Relaxed structures: MnAsS4

In MnAsS4, every Mn atom was replaced by Cr, Fe, Co or Ni. Each began in the structure of MnAsS4, and the atoms and the lattice relaxed within its symmetry.

MnAsS4 (C2/m), spin-polarized, relaxed in LDA (CP2K):
{"group": "C2/m", "cell": {"a": 11.06, "b": 3.333, "c": 5.869, "beta": 99.96}, "sites": [["As", "2d", 0, 0.5, 0.5], ["Mn", "2a", 0, 0, 0], ["S", "4i", 0.1171, 0.5, 0.8805], ["S", "4i", 0.1231, 0, 0.3508]]}

CrAsS4 (C2/m), spin-polarized, relaxed in r2SCAN+rVV10 (our DFT code):
{"group": "C2/m", "cell": {"a": 11.607, "b": 3.386, "c": 5.963, "beta": 99.77}, "sites": [["As", "2d", 0, 0.5, 0.5], ["Cr", "2a", 0, 0, 0], ["S", "4i", 0.1152, 0.5, 0.8683], ["S", "4i", 0.1196, 0, 0.3648]]}

CrAsS4 (C2/m), spin-polarized, relaxed in rVV10 (our DFT code):
{"group": "C2/m", "cell": {"a": 11.3, "b": 3.455, "c": 6.119, "beta": 99.23}, "sites": [["As", "2d", 0, 0.5, 0.5], ["Cr", "2a", 0, 0, 0], ["S", "4i", 0.1178, 0.5, 0.8743], ["S", "4i", 0.1239, 0, 0.352]]}

FeAsS4 (C2/m), spin-polarized, not the ground state, relaxed in rVV10 (our DFT code):
{"group": "C2/m", "cell": {"a": 11.275, "b": 3.383, "c": 6.022, "beta": 99.84}, "sites": [["As", "2d", 0, 0.5, 0.5], ["Fe", "2a", 0, 0, 0], ["S", "4i", 0.1143, 0.5, 0.8795], ["S", "4i", 0.1217, 0, 0.3477]]}

CoAsS4 (C2/m), relaxed in rVV10 (our DFT code):
{"group": "C2/m", "cell": {"a": 11.222, "b": 3.425, "c": 5.916, "beta": 100.38}, "sites": [["As", "2d", 0, 0.5, 0.5], ["Co", "2a", 0, 0, 0], ["S", "4i", 0.1121, 0.5, 0.8857], ["S", "4i", 0.1226, 0, 0.3528]]}

NiAsS4 (C2/m), relaxed in rVV10 (our DFT code):
{"group": "C2/m", "cell": {"a": 11.216, "b": 3.452, "c": 5.916, "beta": 100.06}, "sites": [["As", "2d", 0, 0.5, 0.5], ["Ni", "2a", 0, 0, 0], ["S", "4i", 0.1176, 0.5, 0.8949], ["S", "4i", 0.1263, 0, 0.3514]]}

NiAsS4 (C2/m), relaxed in LDA (CP2K):
{"group": "C2/m", "cell": {"a": 10.795, "b": 3.332, "c": 5.715, "beta": 99.39}, "sites": [["As", "2d", 0, 0.5, 0.5], ["Ni", "2a", 0, 0, 0], ["S", "4i", 0.1189, 0.5, 0.8906], ["S", "4i", 0.128, 0, 0.3497]]}
